Computed properties of Zn2Hg3SeTe4 (C2)

Zn2Hg3SeTe4 was built from Zn5STe4 (I-4; itself made from ZnTe by substitution) by replacing S by Se, then replacing 60% of the Zn by Hg in an ordered pattern.

Structure relaxed by r2SCAN in the program VASP. Also run on that structure: G0W0@HSE06 (VASP). Relaxed separately: PBEsol (Quantum ESPRESSO).

Computing times, on virtual CPUs of a shared Intel Xeon server
Method | k-points | One run
r2SCAN (VASP) | 5×5×5 | not given
r2SCAN (GPAW) | 5×5×5 | 4.5 min on 8 CPUs
PBEsol (Quantum ESPRESSO) | 5×5×5 | not given
TPSS (VASP) | 5×5×5 | not given
MS1 (VASP) | 5×5×5 | not given
B1WC (VASP) | 3×3×3 | not given
HSE06 (VASP) | 3×3×3 | not given
G0W0@HSE06 (VASP) | 2×2×2 | not given
evGW0@r2SCAN (VASP) | 2×2×2 | not given
One run is the wall time to compute the 10-atom cell from scratch, at fixed geometry with those k-points, plus any analysis of its bands, orbitals and charges, which differs between methods.

The G0W0@HSE06 gap is rough, as its basis and k-mesh aren't fully converged. Spin-orbit coupling is left out of the properties listed below, though the crystal holds Hg and Te.

data_Zn2Hg3SeTe4
_symmetry_space_group_name_H-M 'C2'
_symmetry_Int_Tables_number 5
_cell_length_a 13.97
_cell_length_b 6.314
_cell_length_c 9.931
_cell_angle_alpha 90
_cell_angle_beta 134.53
_cell_angle_gamma 90
loop_
_atom_site_label
_atom_site_fract_x
_atom_site_fract_y
_atom_site_fract_z
Se1 0 0.2801 0.5
Hg1 0.0914 0.0132 0.7852
Zn1 0.1881 0.4867 0.5901
Hg2 0 0.504 0
Te1 0.2098 0.234 0.1188
Te2 0.1175 0.749 0.3231

Zn has 1 Se at 2.47 and 3 Te at 2.65 to 2.66 Å.

Method | Band gap (eV) | Formation energy (eV/atom) | Volume per atom (Å³)
r2SCAN | 0.21 | −0.362 | 31.22
G0W0@HSE06 | 0.77 | n/a | n/a
PBEsol | 0.00 | −0.251 | 30.53

The r2SCAN gap is so narrow that the bands may be crossed or inverted. The self-consistent evGW0@r2SCAN in the program VASP gives a band gap of 0.61 eV.

At 0 K, the machine-learned potential PET-OMat-S+D3(BJ) finds no imaginary vibration in a supercell of 80 atoms. Its r2SCAN energy of mixing from Zn5SeTe4 and Hg5SeTe4 in the I-4 structure is +5 meV/atom.